Relaxed structures: Ti3CuGa3

Films of Ti3CuGa3 were cut with (001) or (100) faces. Each has the bulk's composition, and bare surfaces. Indices refer to the conventional cell of the ordered crystal (C2/m). The in-plane lattice was held at the bulk's, and all atoms relaxed.

Ti3CuGa3 (C2/m), relaxed in PBEsol:
{"group": "C2/m", "cell": {"a": 10.243, "b": 3.078, "c": 14.015, "beta": 107.53}, "sites": [["Cu", "4i", 0.2085, 0.5, 0.8678], ["Ga", "4i", 0.0152, 0.5, 0.72], ["Ga", "4i", 0.1064, 0.5, 0.5746], ["Ga", "4i", 0.1345, 0.5, 0.0211], ["Ti", "4i", 0.0196, 0, 0.1375], ["Ti", "4i", 0.1375, 0, 0.4271], ["Ti", "4i", 0.2429, 0.5, 0.2727]]}

The (001) surface of Ti3CuGa3 (C2/m), 13.4 Å film, relaxed in r2SCAN:
14
Lattice="5.3769 -0.0077 0 -0.8971 2.9814 0 0 0 24.4065" pbc="T T F"
Ga 3.447 1.037 6.275
Ti 0.683 1.831 6.661
Ga 2.198 0.662 8.478
Ti 4.056 2.846 8.494
Cu 3.492 1.051 10.438
Ti 0.774 1.858 10.368
Ga 4.105 2.861 11.932
Ga 2.105 0.633 12.475
Ti 0.06 1.644 14.039
Cu 2.718 2.444 13.969
Ti 2.154 0.648 15.913
Ga 4.012 2.833 15.929
Ti 0.15 1.671 17.745
Ga 2.764 2.457 18.131

The (001) surface of Ti3CuGa3 (C2/m), 13.4 Å film, relaxed in PBEsol:
14
Lattice="5.3479 0.0016 0 -0.8872 2.9483 0 0 0 24.4065" pbc="T T F"
Ga 3.414 1.027 6.287
Ti 0.669 1.809 6.674
Ga 2.178 0.655 8.484
Ti 4.04 2.823 8.483
Cu 3.476 1.046 10.428
Ti 0.76 1.836 10.365
Ga 4.083 2.836 11.947
Ga 2.099 0.632 12.46
Ti 0.075 1.63 14.041
Cu 2.707 2.422 13.979
Ti 2.143 0.645 15.924
Ga 4.004 2.813 15.923
Ti 0.165 1.657 17.732
Ga 2.768 2.441 18.119

The (100) surface of Ti3CuGa3 (C2/m), 9.8 Å film, relaxed in r2SCAN:
28
Lattice="3.1135 0 0 0 14.0434 0 0 0 22.4664" pbc="T T F"
Ga 1.557 9.97 6.496
Ti 0 2.163 6.914
Ga 1.557 7.356 7.135
Ga 1.557 0.014 7.627
Ti 0 5.232 7.724
Cu 1.557 11.524 8.317
Ti 0 9.201 8.559
Ti 1.557 3.099 8.904
Cu 0 1.002 9.369
Ti 1.557 6.797 9.773
Ga 0 12.697 9.862
Ga 0 4.691 10.312
Ti 1.557 10.64 10.864
Ga 0 8.53 11.151
Ga 0 2.42 11.316
Ti 1.557 0.31 11.603
Ga 0 6.259 12.155
Ga 0 12.296 12.604
Ti 1.557 4.153 12.693
Cu 0 9.948 13.098
Ti 1.557 7.851 13.562
Ti 0 1.749 13.908
Cu 1.557 13.47 14.15
Ti 0 5.718 14.743
Ga 1.557 10.936 14.839
Ga 1.557 3.594 15.331
Ti 0 8.787 15.553
Ga 1.557 0.98 15.97

The (100) surface of Ti3CuGa3 (C2/m), 9.8 Å film, relaxed in PBEsol:
28
Lattice="3.0788 0 0 0 14.011 0 0 0 22.4664" pbc="T T F"
Ga 1.539 9.93 6.506
Ti 0 2.174 6.946
Ga 1.539 7.325 7.148
Ga 1.539 13.999 7.641
Ti 0 5.204 7.753
Cu 1.539 11.487 8.32
Ti 0 9.187 8.566
Ti 1.539 3.086 8.916
Cu 0 1.005 9.385
Ti 1.539 6.772 9.766
Ga 0 12.666 9.865
Ga 0 4.673 10.322
Ti 1.539 10.62 10.873
Ga 0 8.511 11.13
Ga 0 2.414 11.336
Ti 1.539 0.305 11.593
Ga 0 6.251 12.145
Ga 0 12.27 12.601
Ti 1.539 4.152 12.7
Cu 0 9.92 13.081
Ti 1.539 7.839 13.551
Ti 0 1.738 13.901
Cu 1.539 13.448 14.147
Ti 0 5.721 14.714
Ga 1.539 10.936 14.826
Ga 1.539 3.599 15.318
Ti 0 8.751 15.521
Ga 1.539 0.995 15.961
